Crystal record: Zr2Ti2Hf3Si5 (C2)

Zr2Ti2Hf3Si5 was modelled from Zr2Ti2Ge3Si5 (C2; itself made from TiSi2 by substitution) by replacing Ge by Hf.

Method
VASP relaxed the cell in r2SCAN, with PBE PAW potentials (Si, Ti_sv, Zr_sv, Hf_pv), a 500 eV cutoff, Gaussian smearing of 0.1 eV. A copy was also relaxed with PBEsol (VASP) and the machine-learned potential PET-OMat-S.

Computing times, on virtual CPUs of a shared server
Method | k-points | One run
r2SCAN (VASP) | 5×5×6 | not given
r2SCAN (GPAW) | 5×5×6 | 7.5 min on 8 CPUs
PBEsol (VASP) | 5×5×6 | not given
SCAN (VASP) | 5×5×6 | not given
PET-OMat-S | n/a | under 1 s on 1 CPU
One run is the wall time to compute the 12-atom cell from scratch, at fixed geometry with those k-points, plus any analysis of its bands, orbitals and charges, which differs between methods.

A machine-learned potential finds that this structure, once disturbed, distorts and gains at least 135 meV per atom. The density of states is a broadened average over interpolated bands, and can be 20% or more from the value at the Fermi level itself.

Structure
The crystal is monoclinic (C2). Its primitive cell in fractional coordinates:
a, b, c = 6.397, 6.397, 5.201 Å; α, β, γ = 90.61°, 90.61°, 83.6°
Si 0.4318 0.5682 0.5
Si 0.7448 0.2552 0.5
Si 0.7559 0.7441 0.7505
Si 0.2243 0.7757 0
Si 0.2559 0.2441 0.2495
Ti 0.9364 0.5691 0.2293
Ti 0.4309 0.0636 0.7707
Hf 0.0906 0.4213 0.731
Hf 0.9091 0.0909 0
Hf 0.5787 0.9094 0.269
Zr 0.0873 0.9127 0.5
Zr 0.5544 0.4456 0

Stability
At 0 K, PET-OMat-S finds it unstable, with imaginary vibration at the zone centre (down to 59i cm⁻¹).

Properties
Property | r2SCAN | PBEsol | PET-OMat-S
Formation energy (eV/atom) | −0.409 | −0.480 | −0.421
Volume per atom (Å³) | 17.62 | 17.18 | 17.67
Density of states within 0.4 eV of E_F (states/eV per atom) | 0.62 | 0.70 | n/a

It has no band gap in r2SCAN, and the states at the Fermi level are mainly Ti d and Hf d.